Crystal record: Y4Li2InGa (R-3m)

This crystal was derived from Y4Ag2InGa (R-3m) by replacing Ag by Li.

How was it computed?
We optimised the atoms and lattice with plane-wave r2SCAN in VASP, keeping the symmetry. For comparison we relaxed it with PBEsol (VASP) and the machine-learned potential PET-OMat-S.

Computing times, on virtual CPUs of a shared Intel Xeon server
Method | k-points | One run
r2SCAN (VASP) | 9×9×9 | 3.4 min on 8 CPUs
PBEsol (VASP) | 9×9×9 | 2.9 min on 4 CPUs
MS0 (VASP) | 9×9×9 | 3.9 min on 12 CPUs
PET-OMat-S | n/a | under 1 s on 1 CPU
One run is the wall time to compute the 8-atom cell from scratch, at fixed geometry with those k-points, plus any analysis of its bands, orbitals and charges, which differs between methods.

The density of states is a broadened average over interpolated bands, and can be 20% or more from the value at the Fermi level itself.

Where are the atoms?
The crystal is trigonal (R-3m). Its primitive cell in extended XYZ format, in Å:
8
Lattice="-5.1882 0 0 2.5941 -4.4931 0 2.5941 1.4977 8.4699" pbc="T T T"
Ga 2.594 -1.498 4.235
Y 0 0 3.288
Y 0 -2.995 5.182
Y -2.594 -1.498 1.176
Y 2.594 -1.498 7.294
Li 0 0 6.456
Li 0 -2.995 2.014
In 0 0 0

What does the calculation predict?
Property | Method and value
Formation energy (eV/atom) | r2SCAN gives −0.403, PBEsol gives −0.342, PET-OMat-S gives −0.331
Volume per atom (Å³) | r2SCAN gives 24.68, PBEsol gives 23.76, PET-OMat-S gives 24.72
Bulk modulus (GPa) | PET-OMat-S gives 48
Density of states at E_F (states/eV per atom) | r2SCAN gives 0.68, PBEsol gives 0.80

It has no band gap in r2SCAN, and the states at the Fermi level are mainly Y d.

What is known of its stability?
At 0 K, PET-OMat-S finds no imaginary vibration in a supercell of 64 atoms.